Relaxed structures: Mo2SSe3

One point defect at a time was put into Mo2SSe3: S vacancy; Se-on-S antisite; Se vacancy (site 2 of 3). The perfect cell has 24 atoms. Its lattice was held, and the atoms relaxed.

Mo2SSe3 (P3m1), relaxed in optB88-vdW (Quantum ESPRESSO):
{"group": "P3m1", "cell": {"a": 3.293, "c": 12.989}, "sites": [["Mo", "1a", 0, 0, 0.7426], ["Mo", "1c", "2/3", "1/3", 0.2528], ["S", "1c", "2/3", "1/3", 0.6253], ["Se", "1a", 0, 0, 0.1231], ["Se", "1a", 0, 0, 0.3827], ["Se", "1c", "2/3", "1/3", 0.8734]]}

A neutral Se vacancy (site 2 of 3) in Mo2SSe3 (P3m1), 24-atom cell, relaxed in PBE+D3(BJ) (VASP):
{"group": "P3m1", "cell": {"a": 6.488, "c": 12.561}, "sites": [["Mo", "1a", 0, 0, 0.742], ["Mo", "1b", "1/3", "2/3", 0.2536], ["Mo", "3d", 0.323, 0.1615, 0.2529], ["Mo", "3d", 0.5, 0.0001, 0.7417], ["S", "1b", "1/3", "2/3", 0.6208], ["S", "3d", 0.3327, 0.1663, 0.6208], ["Se", "1a", 0, 0, 0.117], ["Se", "1b", "1/3", "2/3", 0.8772], ["Se", "3d", 0.0009, 0.5004, 0.3873], ["Se", "3d", 0.3336, 0.1668, 0.8773], ["Se", "3d", 0.5029, 0.0058, 0.1208]]}

A neutral Se vacancy (site 2 of 3) in Mo2SSe3 (P3m1), 24-atom cell, relaxed in optB88-vdW (Quantum ESPRESSO):
{"group": "P3m1", "cell": {"a": 6.587, "c": 12.989}, "sites": [["Mo", "1a", 0, 0, 0.7415], ["Mo", "1b", "1/3", "2/3", 0.2541], ["Mo", "3d", 0.3235, 0.1618, 0.2534], ["Mo", "3d", 0.5, 0.0001, 0.7413], ["S", "1b", "1/3", "2/3", 0.624], ["S", "3d", 0.3328, 0.1664, 0.624], ["Se", "1a", 0, 0, 0.1225], ["Se", "1b", "1/3", "2/3", 0.8721], ["Se", "3d", 0.0011, 0.5005, 0.3832], ["Se", "3d", 0.3335, 0.1668, 0.8722], ["Se", "3d", 0.5027, 0.0054, 0.1255]]}
